Relaxed structures: Hg4SiSe6

In Hg4SiSe6, one Si atom in 4 was replaced by Al, Ge or Bi. All runs used one cell of 44 atoms, in which the atoms and the lattice relaxed.

Hg4SiSe6 (Cc), relaxed in PBEsol:
{"group": "Cc", "cell": {"a": 12.839, "b": 7.432, "c": 12.774, "beta": 109.81}, "sites": [["Hg", "4a", 0.0009, 0.0528, 0.0028], ["Hg", "4a", 0.1249, 0.2988, 0.346], ["Hg", "4a", 0.308, 0.3892, 0.6974], ["Hg", "4a", 0.328, 0.094, 0.0166], ["Se", "4a", 0.0996, 0.4808, 0.673], ["Se", "4a", 0.1339, 0.282, 0.9476], ["Se", "4a", 0.138, 0.0076, 0.2119], ["Se", "4a", 0.3177, 0.2586, 0.5082], ["Se", "4a", 0.3728, 0.2528, 0.2166], ["Se", "4a", 0.4368, 0.2568, 0.889], ["Si", "4a", 0.059, 0.2354, 0.7606]]}

Hg4SiSe6 (Cc), relaxed in HSEsol:
{"group": "Cc", "cell": {"a": 12.825, "b": 7.399, "c": 12.78, "beta": 109.7}, "sites": [["Hg", "4a", 0.1261, 0.2997, 0.347], ["Hg", "4a", 0.3116, 0.3903, 0.7007], ["Hg", "4a", 0.3262, 0.0942, 0.0141], ["Hg", "4a", 0.4965, 0.4452, 0.5027], ["Se", "4a", 0.1045, 0.4792, 0.6772], ["Se", "4a", 0.1323, 0.2748, 0.9458], ["Se", "4a", 0.1334, 0.011, 0.2095], ["Se", "4a", 0.3162, 0.2578, 0.5098], ["Se", "4a", 0.3745, 0.2521, 0.2129], ["Se", "4a", 0.4385, 0.2569, 0.8898], ["Si", "4a", 0.0597, 0.2341, 0.7601]]}

Al substituting for Si in Hg4SiSe6 (Cc), 1 in 4, relaxed in PBEsol:
44
Lattice="0.0046 -7.384 -0.0173 -2.113 -3.7183 -12.0926 12.852 -0.0082 0.0044" pbc="T T T"
Hg 4.244 -6.969 -12.084
Se 8.347 -9.277 -11.984
Hg 8.527 -6.637 -12.003
Hg 1.978 -10.327 -11.948
Se 1.908 -5.584 -11.919
Se -1.565 -7.26 -10.002
Se 4.859 -3.58 -10.008
Hg 7.427 -10.27 -9.698
Se 5.17 -7.328 -9.576
Hg 0.995 -6.597 -9.623
Se -1.29 -3.626 -9.56
Se 1.768 -9.244 -9.471
Se 8.172 -5.549 -9.545
Si 3.97 -9.139 -8.967
Si 10.36 -5.449 -8.966
Hg 10.885 -8.867 -7.879
Hg 4.441 -5.192 -7.905
Se 8.276 -9.318 -7.4
Se 1.838 -5.613 -7.344
Se 10.502 -5.81 -6.725
Se 4.129 -2.12 -6.713
Se -0.179 -9.205 -5.974
Hg 8.549 -4.145 -5.997
Hg 6.326 -8.137 -5.881
Hg 2.232 -7.787 -5.931
Se 6.183 -5.519 -5.929
Hg -0.149 -4.442 -5.787
Se 9.115 -7.537 -3.973
Se 2.709 -3.783 -4.036
Hg 11.712 -8.23 -3.716
Hg 5.167 -4.646 -3.622
Se 3.08 -7.529 -3.453
Se 9.442 -3.765 -3.495
Se 6.011 -1.932 -3.462
Se -0.541 -5.584 -3.444
Al 1.756 -5.657 -2.902
Si 8.199 -1.968 -2.913
Hg 8.743 -5.937 -1.861
Hg 2.38 -2.363 -1.837
Se 12.578 -1.766 -1.369
Se 6.119 -5.494 -1.335
Se 8.357 -1.608 -0.667
Se 1.939 -5.204 -0.574
Hg 12.827 -6.925 -0.017

Al substituting for Si in Hg4SiSe6 (Cc), 1 in 4, relaxed in HSE06:
44
Lattice="-0.0038 -7.461 -0.0226 -2.1332 -3.7676 -12.3313 13.0495 0.0065 -0.0131" pbc="T T T"
Hg 10.823 -10.791 -12.344
Hg 4.258 -7.061 -12.331
Hg 8.67 -6.685 -12.303
Hg 1.999 -10.429 -12.233
Se 8.474 -9.355 -12.223
Se 1.931 -5.636 -12.108
Se -1.534 -7.32 -10.086
Se 5.011 -3.586 -10.104
Hg 7.597 -10.367 -9.899
Se 5.184 -7.384 -9.81
Se 8.378 -5.585 -9.831
Se -1.372 -3.639 -9.768
Se 1.872 -9.345 -9.741
Hg 1.05 -6.713 -9.748
Si 4.049 -9.212 -9.167
Si 10.538 -5.469 -9.179
Hg 4.468 -5.26 -8.076
Hg 11.038 -8.927 -8.008
Se 8.409 -9.42 -7.568
Se 1.862 -5.635 -7.497
Se 4.165 -9.5 -6.921
Se 10.608 -5.768 -6.927
Hg 8.558 -4.207 -6.167
Se -0.215 -9.285 -6.081
Hg 6.42 -8.223 -6.081
Hg 2.262 -7.797 -6.087
Se 6.216 -5.587 -6.056
Hg -0.296 -4.429 -5.881
Se 2.827 -3.835 -3.999
Se 9.325 -7.637 -3.941
Hg 11.956 -8.325 -3.767
Hg 5.332 -4.686 -3.674
Se 3.062 -7.632 -3.58
Se -0.475 -5.663 -3.573
Se 9.483 -3.839 -3.647
Se 6.183 -1.941 -3.627
Al 1.803 -5.735 -2.98
Si 8.346 -2.012 -2.998
Hg 8.902 -6.004 -1.87
Hg 2.505 -2.451 -1.797
Se 6.231 -5.546 -1.367
Se 12.805 -1.784 -1.403
Se 8.451 -1.734 -0.747
Se 1.932 -5.359 -0.641

Ge substituting for Si in Hg4SiSe6 (Cc), 1 in 4, relaxed in PBEsol:
44
Lattice="-0.0039 -7.4472 -0.0029 -2.1095 -3.7293 -12.0324 12.8378 0.0067 -0.0013" pbc="T T T"
Hg 10.715 -10.758 -11.992
Hg 4.308 -7.061 -12.004
Se 8.339 -9.364 -11.946
Hg 8.468 -6.741 -11.853
Se 1.938 -5.649 -11.911
Hg 2.018 -10.475 -11.816
Se 4.844 -3.583 -9.956
Se -1.579 -7.308 -9.945
Hg 7.412 -10.344 -9.668
Hg 0.994 -6.637 -9.642
Se 5.166 -7.395 -9.49
Se -1.255 -3.678 -9.478
Se 1.744 -9.295 -9.405
Se 8.159 -5.559 -9.448
Si 3.948 -9.205 -8.899
Si 10.353 -5.475 -8.899
Hg 10.836 -8.949 -7.874
Hg 4.412 -5.228 -7.883
Se 8.236 -9.364 -7.361
Se 1.819 -5.664 -7.332
Se 10.501 -5.826 -6.655
Se 4.129 -2.109 -6.653
Hg 2.164 -7.875 -5.973
Hg 8.563 -4.117 -5.988
Se -0.223 -9.26 -5.927
Se 6.189 -5.519 -5.928
Hg 6.305 -8.136 -5.815
Hg -0.14 -4.436 -5.825
Se 2.694 -3.796 -3.965
Se 9.1 -7.592 -3.935
Hg 11.679 -8.272 -3.658
Hg 5.247 -4.54 -3.656
Se 3.084 -7.536 -3.482
Se 9.42 -3.78 -3.475
Se -0.492 -5.61 -3.429
Se 6.007 -1.884 -3.415
Ge 1.783 -5.691 -2.88
Si 8.206 -1.969 -2.881
Hg 8.666 -5.944 -1.861
Hg 2.296 -2.212 -1.843
Se 6.065 -5.525 -1.345
Se 12.522 -1.781 -1.34
Se 1.946 -5.319 -0.56
Se 8.364 -1.628 -0.635

Ge substituting for Si in Hg4SiSe6 (Cc), 1 in 4, relaxed in HSEsol:
44
Lattice="-0.003 -7.4137 -0.0033 -2.1087 -3.713 -12.0546 12.8333 0.0052 -0.0009" pbc="T T T"
Hg 10.641 -10.693 -12.019
Hg 4.263 -7.029 -12.026
Hg 1.997 -10.435 -11.861
Se 8.305 -9.317 -11.943
Hg 8.453 -6.71 -11.902
Se 1.919 -5.624 -11.919
Se -1.528 -7.257 -9.911
Se 4.889 -3.553 -9.917
Hg 7.439 -10.303 -9.637
Hg 1.028 -6.605 -9.626
Se 1.784 -9.252 -9.474
Se 5.117 -7.334 -9.532
Se 8.197 -5.537 -9.512
Se -1.302 -3.632 -9.529
Si 3.96 -9.15 -8.921
Si 10.363 -5.438 -8.922
Hg 10.842 -8.905 -7.887
Hg 4.426 -5.194 -7.879
Se 8.253 -9.316 -7.361
Se 1.84 -5.634 -7.34
Se 4.103 -9.454 -6.689
Se 10.483 -5.743 -6.689
Hg 2.093 -7.854 -5.996
Hg 8.506 -4.109 -6.001
Se -0.254 -9.225 -5.921
Hg 6.283 -8.1 -5.853
Se 6.165 -5.498 -5.915
Hg -0.146 -4.418 -5.871
Se 9.149 -7.575 -3.887
Se 2.748 -3.8 -3.909
Hg 11.709 -8.238 -3.624
Hg 5.286 -4.514 -3.615
Se 3.016 -7.536 -3.524
Se -0.444 -5.585 -3.49
Se 9.37 -3.792 -3.509
Se 6.048 -1.87 -3.468
Ge 1.795 -5.68 -2.894
Si 8.217 -1.974 -2.893
Hg 8.676 -5.926 -1.857
Hg 2.302 -2.209 -1.831
Se 6.085 -5.511 -1.334
Se 12.536 -1.777 -1.329
Se 8.347 -1.678 -0.658
Se 1.927 -5.356 -0.589

Ge substituting for Si in Hg4SiSe6 (Cc), 1 in 4, relaxed in HSE06:
44
Lattice="-0.0044 -7.5285 -0.0035 -2.1349 -3.7712 -12.2621 13.0464 0.0076 -0.011" pbc="T T T"
Hg 10.831 -10.898 -12.236
Se 8.457 -9.459 -12.155
Hg 4.334 -7.165 -12.239
Hg 2.035 -10.597 -12.076
Hg 8.587 -6.818 -12.121
Se 1.956 -5.704 -12.124
Se -1.527 -7.352 -10.022
Se 4.999 -3.588 -10.032
Hg 7.59 -10.449 -9.817
Hg 1.068 -6.694 -9.796
Se 1.858 -9.381 -9.677
Se 5.167 -7.432 -9.71
Se 8.377 -5.609 -9.717
Se -1.359 -3.674 -9.697
Si 4.036 -9.272 -9.087
Si 10.546 -5.503 -9.093
Hg 11.016 -9.012 -7.994
Hg 4.501 -5.248 -7.983
Se 8.39 -9.453 -7.505
Se 1.875 -5.716 -7.478
Se 4.152 -9.549 -6.836
Se 10.642 -5.78 -6.842
Hg 2.117 -7.949 -6.11
Hg 8.651 -4.135 -6.113
Se -0.261 -9.373 -6.02
Hg 6.374 -8.219 -5.963
Se 6.27 -5.585 -6.02
Hg -0.155 -4.484 -5.984
Se 9.322 -7.709 -3.901
Se 2.82 -3.874 -3.918
Hg 11.921 -8.376 -3.694
Hg 5.397 -4.594 -3.686
Se 3.024 -7.671 -3.603
Se -0.413 -5.687 -3.588
Se 9.486 -3.864 -3.584
Se 6.188 -1.91 -3.566
Ge 1.833 -5.786 -2.954
Si 8.36 -2.022 -2.957
Hg 8.82 -6.045 -1.855
Hg 2.341 -2.261 -1.833
Se 6.19 -5.597 -1.371
Se 12.744 -1.812 -1.37
Se 8.466 -1.754 -0.704
Se 1.942 -5.492 -0.628

Bi substituting for Si in Hg4SiSe6 (Cc), 1 in 4, relaxed in PBEsol:
44
Lattice="-0.0432 -7.5472 0.0139 -2.1615 -3.7632 -12.0833 12.8884 0.0765 0.0238" pbc="T T T"
Hg 4.257 -7.133 -12.06
Hg 10.484 -10.775 -12.008
Se 8.206 -9.356 -11.963
Hg 8.457 -6.714 -11.942
Hg 2.065 -10.569 -11.834
Se 1.929 -5.681 -11.785
Se 4.849 -3.575 -10.038
Se -1.568 -7.376 -9.938
Hg 7.379 -10.438 -9.668
Se 5.165 -7.463 -9.556
Se -1.328 -3.72 -9.588
Hg 1.001 -6.715 -9.492
Se 8.169 -5.551 -9.511
Se 1.749 -9.371 -9.414
Si 3.962 -9.283 -8.938
Si 10.361 -5.458 -8.939
Hg 4.36 -5.277 -8.019
Hg 10.794 -9.033 -7.898
Se 8.207 -9.433 -7.372
Se 1.807 -5.629 -7.242
Se 10.437 -5.809 -6.687
Se 4.263 -2.081 -6.723
Se -0.203 -9.391 -6.076
Hg 2.349 -7.855 -6.09
Hg 8.44 -4.137 -6.041
Se 6.073 -5.473 -5.93
Hg 6.346 -8.092 -5.819
Hg -0.454 -4.382 -5.717
Se 9.184 -7.679 -3.894
Hg 11.82 -8.288 -3.811
Se 2.718 -3.361 -3.769
Hg 5.264 -4.252 -3.677
Se 2.745 -8.368 -3.533
Se 9.374 -3.802 -3.527
Se -0.609 -5.687 -3.408
Se 6.073 -1.675 -3.402
Bi 2.01 -5.865 -3.119
Si 8.267 -1.938 -2.886
Hg 8.648 -5.977 -1.9
Se 6.032 -5.518 -1.419
Se 12.488 -1.693 -1.345
Hg 2.037 -2.714 -1.094
Se 8.354 -1.641 -0.631
Se 1.921 -5.516 -0.477
